Monoclinic Mn3FeSi2O8 from first principles

The starting structure is that of Mg3FeSi2O8 (Pmc21), with Mg replaced by Mn.

VASP relaxed the atoms and the lattice in PBE+U, with PBE PAW potentials (O, Si, Mn_pv, Fe_pv), a 520 eV cutoff, Gaussian smearing of 0.05 eV, U = 3.9 eV on Mn d, U = 5.3 eV on Fe d and 4×5×2 k-points along the computed cell's own vectors. r2SCAN was run once at that geometry, with no U, from the same starting spins. The spins are collinear and spin–orbit coupling is left out, so no moment has an orbital part. An atom's moment is the part within a sphere round it, so the atoms' moments needn't add up to the cell's. In a test, such moments on V to Ni lay typically 0.2 to 0.4 μB from measured ordered moments. In a test, a search of spin orders like the one below ended with antiparallel spins for three in four known antiferromagnets, and with parallel ones for seven in eight ferromagnets.

Computing times, on virtual CPUs of a shared Intel Xeon server
Method | k-points | Work | Runs | Total CPU time
PBE+U (VASP) | 4×5×2 | 1 cell of 28 atoms, relaxed | 6 | 9.1 h
r2SCAN (VASP) | 4×5×2 | 1 cell of 28 atoms, fixed geometry | 1 | 1.9 h
A total includes any relaxation, mostly from another method's geometry, and further runs for band edges, spin states, other properties or references, whose cells and meshes can differ.

The relaxed crystal lies within 0.1 Å of the higher symmetry Pmc21. In a test of crystals so near a higher symmetry, about one in twenty had stopped over 1 meV per atom short of its minimum. The PBE+U formation energy is against the pure elements, each relaxed by the same method but with no U on Mn or Fe. It includes the fitted corrections of Wang et al. (2021) that the Materials Project uses: −0.687 eV for each O, −1.668 eV for each Mn and −2.256 eV for each Fe. In a test on known compounds, such values lay typically 0.05 eV per atom from measured enthalpies, and over 0.18 in one case of ten. It doesn't show whether the crystal is stable against other compounds.

The crystal is monoclinic, P21 (No. 4), with a = 4.948 Å, b = 10.691 Å, c = 6.283 Å, β = 90.0°. These and the sites are of the conventional cell, and the computed one has 28 atoms.

Element | Site | Position | Spin moment in PBE+U (μB) | Spin moment in r2SCAN (μB)
O | 2a | 0.4698, 0.3346, 0.2921 | 0.02 | 0.02
O | 2a | 0.9551, 0.1659, 0.2098 | −0.02 | −0.04
O | 2a | 0.0448, 0.6653, 0.2121 | 0.01 | 0.01
O | 2a | 0.4690, 0.3351, 0.7110 | −0.02 | −0.03
O | 2a | 0.0050, 0.9037, 0.4992 | −0.01 | −0.02
O | 2a | 0.5144, 0.5942, 0.0010 | 0.01 | 0.02
O | 2a | 0.5405, 0.0467, 0.4992 | −0.02 | −0.03
O | 2a | 0.0443, 0.4548, 0.0007 | 0.01 | 0.02
Si | 2a | 0.3262, 0.4022, 0.5011 | 0.00 | 0.00
Si | 2a | 0.1836, 0.5976, 0.0008 | 0.00 | 0.00
Mn | 2a | 0.2611, 0.2800, 0.0013 | 4.64 | 4.56
Mn | 2a | 0.2455, 0.0009, 0.7463 | 4.62 | 4.55
Mn | 2a | 0.2462, 0.9992, 0.2499 | −4.62 | −4.54
Fe | 2a | 0.2370, 0.7199, 0.5002 | −3.75 | −3.65

Property | Method and value
Net spin moment of the 28-atom cell | PBE+U gives 2.00 μB, r2SCAN gives 2.00 μB
Formation energy | PBE+U gives −2.516 eV/atom
Volume | PBE+U gives 11.87 Å³ per atom

In PBE+U the state given has antiparallel spins that don't cancel, and a gap at the computed k-points. Its spins started with sizes of 5 μB on Mn and 5 μB on Fe. The crystal was first relaxed from a start with parallel spins, and two other patterns of signs were then tried at that geometry. The lower lay 21 meV per atom of Fe or Mn below the first state, so it was relaxed in its turn and is the one given. The first had parallel spins, with a net moment of 38.00 μB for this cell. An order that wasn't tried may lie lower. The relaxation kept the symmetry of the atoms and their starting spins. Any distortions of under 0.02 Å were then averaged out. The crystal started in the space group Pmc21 and ended in P21. That change may belong to this one state at 0 K, and need not be seen in a sample.